Relaxed structures: RuCoNiSi6

Hydrostatic pressure was applied to RuCoNiSi6. The atoms and the lattice relaxed at each pressure.

RuCoNiSi6 (I4mm), unstable to distortion according to a learned potential, relaxed in PBEsol (GPAW):
{"group": "I4mm", "cell": {"a": 3.79, "c": 16.841}, "sites": [["Co", "2a", 0, 0, 0.0052], ["Ni", "2a", 0, 0, 0.6619], ["Ru", "2a", 0, 0, 0.3322], ["Si", "4b", 0, 0.5, 0.0818], ["Si", "4b", 0, 0.5, 0.243], ["Si", "4b", 0, 0.5, 0.4255]]}

RuCoNiSi6 (I4mm), at 1.5 GPa, relaxed in PBEsol (GPAW):
{"group": "I4mm", "cell": {"a": 3.778, "c": 16.813}, "sites": [["Co", "2a", 0, 0, 0.0052], ["Ni", "2a", 0, 0, 0.662], ["Ru", "2a", 0, 0, 0.3323], ["Si", "4b", 0, 0.5, 0.0818], ["Si", "4b", 0, 0.5, 0.2429], ["Si", "4b", 0, 0.5, 0.4255]]}

RuCoNiSi6 (I4mm), at 3 GPa, relaxed in PBEsol (GPAW):
{"group": "I4mm", "cell": {"a": 3.766, "c": 16.782}, "sites": [["Co", "2a", 0, 0, 0.0052], ["Ni", "2a", 0, 0, 0.662], ["Ru", "2a", 0, 0, 0.3323], ["Si", "4b", 0, 0.5, 0.0818], ["Si", "4b", 0, 0.5, 0.2429], ["Si", "4b", 0, 0.5, 0.4256]]}

RuCoNiSi6 (I4mm), at 4.5 GPa, relaxed in PBEsol (GPAW):
{"group": "I4mm", "cell": {"a": 3.754, "c": 16.754}, "sites": [["Co", "2a", 0, 0, 0.0051], ["Ni", "2a", 0, 0, 0.662], ["Ru", "2a", 0, 0, 0.3323], ["Si", "4b", 0, 0.5, 0.0819], ["Si", "4b", 0, 0.5, 0.2428], ["Si", "4b", 0, 0.5, 0.4256]]}

RuCoNiSi6 (I4mm), at 6 GPa, relaxed in PBEsol (GPAW):
{"group": "I4mm", "cell": {"a": 3.743, "c": 16.726}, "sites": [["Co", "2a", 0, 0, 0.0051], ["Ni", "2a", 0, 0, 0.662], ["Ru", "2a", 0, 0, 0.3323], ["Si", "4b", 0, 0.5, 0.0819], ["Si", "4b", 0, 0.5, 0.2428], ["Si", "4b", 0, 0.5, 0.4256]]}
